Computed properties of K3PS2Se2 (Fmm2)

K3PS2Se2 was derived from Na3PS2Se2 (Fmm2; itself made from Na3PS4 by substitution) by replacing Na by K.

The geometry is from PBE (our DFT code, 420 eV cutoff) under symmetry constraints. Single-point runs followed with the hybrid HSE03 (VASP). Values from the machine-learned potential PET-OMAD-S follow a separate relaxation.

Computing times, on virtual CPUs of a shared Intel Xeon (Granite Rapids) server
Method | k-points | One run
PBE (our DFT code) | 5×5×5 | 77 s on 1 CPU
r2SCAN (our DFT code) | 5×5×5 | 63 s on 1 CPU
HSE03 (VASP) | 3×3×3 | not given
PET-OMAD-S | n/a | under 1 s on 1 CPU
One run is the wall time to compute the 8-atom cell from scratch, at fixed geometry with those k-points, plus any analysis of its bands, orbitals and charges, which differs between methods.

The HSE03 k-mesh misses a band edge, which was reached by a step of 0.45 eV along the PBE bands. The formation energy's elemental references include orthorhombic P and the S8 molecule.

data_K3PS2Se2
_symmetry_space_group_name_H-M 'Fmm2'
_symmetry_Int_Tables_number 42
_cell_length_a 10.197
_cell_length_b 11.941
_cell_length_c 8.068
_cell_angle_alpha 90
_cell_angle_beta 90
_cell_angle_gamma 90
loop_
_atom_site_label
_atom_site_fract_x
_atom_site_fract_y
_atom_site_fract_z
K1 0 0 0.469
K2 0.25 0.25 0.0712
P1 0 0 0.9831
S1 0.1652 0 0.1289
Se1 0 0.3438 0.3238

Property | Method and value
Band gap (eV) | PBE gives 2.15, HSE03 gives 2.97
Formation energy (eV/atom) | PBE gives −0.934, PET-OMAD-S gives −0.926
Volume per atom (Å³) | PBE gives 30.70, PET-OMAD-S gives 28.58
Mean static permittivity | PBE gives 8.0
Bulk modulus (GPa) | PBE gives 16, PET-OMAD-S gives 18

In PBE the gap is direct; the valence edge is mainly Se p and S p; the conduction edge is mainly Se p, P s and S p.

At 0 K, PBE finds no imaginary vibration at the zone centre.